Relaxed structures: ZnS

Biaxial strain was applied to ZnS in the (001) plane. Positive strain is tensile. The atoms and the rest of the lattice relaxed, so that the only stress is the imposed one.

ZnS (F-43m), +0.8% biaxial strain in the (001) plane, relaxed in PBEsol (VASP):
{"group": "I-4m2", "cell": {"a": 3.82, "c": 5.307}, "sites": [["S", "2c", 0, 0.5, 0.25], ["Zn", "2a", 0, 0, 0]]}

ZnS (F-43m), +1.6% biaxial strain in the (001) plane, relaxed in PBEsol (VASP):
{"group": "I-4m2", "cell": {"a": 3.85, "c": 5.253}, "sites": [["S", "2c", 0, 0.5, 0.25], ["Zn", "2a", 0, 0, 0]]}

ZnS (F-43m), +2.4% biaxial strain in the (001) plane, relaxed in PBEsol (VASP):
{"group": "I-4m2", "cell": {"a": 3.88, "c": 5.199}, "sites": [["S", "2d", 0, 0.5, 0.75], ["Zn", "2a", 0, 0, 0]]}

ZnS (F-43m), +2.4% biaxial strain in the (001) plane, other dimensions held, relaxed in PBEsol (VASP):
{"group": "I-4m2", "cell": {"a": 3.88, "c": 5.359}, "sites": [["S", "2d", 0, 0.5, 0.75], ["Zn", "2a", 0, 0, 0]]}
